SrHfCu4Al2 (P-6m2)

This crystal was modelled from CaHfCu4Al2 (P-6m2) by replacing Ca by Sr.

Our DFT code relaxed the cell in r2SCAN, with our DFT code's soft PAW datasets, plane waves to 500 eV, Gaussian smearing of 0.1 eV. A copy was also relaxed with the hybrid HSE06 (our DFT code) and PBEsol (our DFT code).

Computing times, on virtual CPUs of a shared AMD EPYC server
Method | k-points | One run
r2SCAN (our DFT code) | 10×10×5 | 73 s on 1 CPU
PBEsol (our DFT code) | 10×10×5 | 51 s on 1 CPU
r2SCAN+SOC (our DFT code) | 10×10×5 | 83 s on 2 CPUs
HSE06 (our DFT code) | 8×8×4 | 68 s on 6 CPUs
One run is the wall time to compute the 8-atom cell from scratch, at fixed geometry with those k-points, plus any analysis of its bands, orbitals and charges, which differs between methods.

The resistivity is only the part that phonons cause in a perfect, ordered crystal, by the Boltzmann equation with harmonic phonons and no thermal expansion. In tests, half of 74 compounds measured 1.1 to 2 times r2SCAN's value, or 1.2 to 2.1 times PBEsol's, in part from their defects. A quarter measured more, carbides often several times as much, and a few about a third less than was computed. Spin-orbit coupling is left out, and can matter with Hf: in tests with Ta, W, Re, Ir and Pt, leaving it out put the resistivity 4 to 36% low. The mean over directions is the inverse of the mean conductivity, and is near a polycrystal's value. HSE06 tends to make a metal's bands too wide and its moments too large, so a GGA is often nearer to measurement.

Hexagonal, P-6m2 (No. 187), with a = 4.260 Å, c = 9.003 Å
Al 2h (1/3, 2/3, 0.307)
Sr 1e (2/3, 1/3, 0)
Cu 2i (2/3, 1/3, 0.351), 2g (0, 0, 0.216)
Hf 1b (0, 0, 1/2)

Property | r2SCAN | HSE06 | PBEsol
Formation energy (eV/atom) | −0.239 | −0.228 | −0.222
Volume per atom (Å³) | 17.69 | 18.14 | 17.30
Resistivity from phonons at 300 K (mean over directions), in μΩ cm | 26.1 | n/a | 25.7
Bulk modulus (GPa) | n/a | n/a | 78

It has no band gap in r2SCAN. It has none in HSE06 either. SOGGA11 in the program VASP disagrees on the volume per atom, giving 19.51 Å³.

At 0 K, r2SCAN finds no imaginary vibration in a supercell of 256 atoms.